Computed properties of In2AlGaSe4 (P1)

In2AlGaSe4 was derived from InAlSe2 (P-1) by replacing 50% of the Al by Ga in an ordered pattern.

Method
We optimised the atoms and lattice with plane-wave PBEsol in our DFT code. For comparison we relaxed it with the hybrid HSE06 (VASP) and the machine-learned potential SevenNet-0.

Computing times, on virtual CPUs of a shared AMD EPYC server
Method | k-points | One run
PBEsol (our DFT code) | 6×6×5 | 2.2 min on 1 CPU
r2SCAN (our DFT code) | 6×6×5 | 1.9 min on 1 CPU
r2SCAN0 (our DFT code) | 3×3×3 | 1.7 min on 2 CPUs
HSE06 (VASP) | 3×3×3 | not given
SevenNet-0 | n/a | under 1 s on 1 CPU
One run is the wall time to compute the 8-atom cell from scratch, at fixed geometry with those k-points, plus any analysis of its bands, orbitals and charges, which differs between methods. Semilocal runs correct the energies, forces and stresses of r2SCAN0 (our DFT code) and HSE06 (VASP) for a coarse k-mesh, and a single run's time leaves them out.

The relaxed crystal lies within 0.1 Å of the higher symmetry Cm. In a test of crystals so near a higher symmetry, about one in twenty had stopped over 1 meV per atom short of its minimum. The HSE06 k-mesh is coarse, which can put its gap about 0.05 eV off.

Structure
The crystal is triclinic (P1). Its primitive cell in fractional coordinates:
a, b, c = 6.165, 6.279, 6.839 Å; α, β, γ = 104.06°, 103.18°, 118.63°
Ga 0.2537 0.5174 0.0002
Al 0.7461 0.485 0.9998
Se 0.1499 0.6532 0.3093
Se 0.8446 0.3479 0.6907
Se 0.3232 0.1638 0.9981
Se 0.6804 0.838 0.002
In 0.2117 0.1989 0.4104
In 0.7904 0.7959 0.5896

Al has 4 Se at 2.40 to 2.43 Å; Ga has 4 Se at 2.42 to 2.45 Å.

Stability
At 0 K, PBEsol finds a vibration that is very soft or unstable.

Properties
Property | Method and value
Band gap (eV) | PBEsol gives 0.30, HSE06 gives 1.22
Formation energy (eV/atom) | PBEsol gives −0.542, HSE06 gives −0.678, SevenNet-0 gives −0.604
Volume per atom (Å³) | PBEsol gives 25.77, HSE06 gives 28.62, SevenNet-0 gives 29.02
Bulk modulus (GPa) | PBEsol gives 22, SevenNet-0 gives 14
Harmonic-mean electron mass (m_e) | PBEsol gives 0.178, HSE06 gives 0.308
Harmonic-mean hole mass (m_e) | PBEsol gives 0.30, HSE06 gives 0.36

In PBEsol the gap is indirect; the valence edge is mainly In s and Se p; the conduction edge is mainly In p.